Relaxed structures: SnGe

In SnGe, every Sn atom was replaced by Si, Ta or Pb. Each began in the structure of SnGe, and the atoms and the lattice relaxed within its symmetry.

SiGe (F-43m), relaxed in rev-vdW-DF2 (CP2K):
{"group": "F-43m", "cell": {"a": 5.606}, "sites": [["Ge", "4d", 0.25, 0.25, 0.75], ["Si", "4a", 0, 0, 0]]}

TaGe (F-43m), unstable to distortion according to a learned potential, relaxed in rev-vdW-DF2 (CP2K):
{"group": "F-43m", "cell": {"a": 5.846}, "sites": [["Ge", "4d", 0.25, 0.25, 0.75], ["Ta", "4a", 0, 0, 0]]}

PbGe (F-43m), relaxed in LAK (VASP):
{"group": "F-43m", "cell": {"a": 6.523}, "sites": [["Ge", "4d", 0.25, 0.25, 0.75], ["Pb", "4a", 0, 0, 0]]}

PbGe (F-43m), relaxed in rev-vdW-DF2 (CP2K):
{"group": "F-43m", "cell": {"a": 6.472}, "sites": [["Ge", "4d", 0.25, 0.25, 0.75], ["Pb", "4a", 0, 0, 0]]}

PbGe (F-43m), held on the lattice of SnGe, relaxed in r2SCAN (VASP):
{"group": "F-43m", "cell": {"a": 6.127}, "sites": [["Ge", "4d", 0.25, 0.25, 0.75], ["Pb", "4a", 0, 0, 0]]}

PbGe (F-43m), held on the lattice of SnGe, relaxed in LAK (VASP):
{"group": "F-43m", "cell": {"a": 6.26}, "sites": [["Ge", "4d", 0.25, 0.25, 0.75], ["Pb", "4a", 0, 0, 0]]}

PbGe (F-43m), held on the lattice of SnGe, relaxed in rev-vdW-DF2 (CP2K):
{"group": "F-43m", "cell": {"a": 6.243}, "sites": [["Ge", "4d", 0.25, 0.25, 0.75], ["Pb", "4a", 0, 0, 0]]}
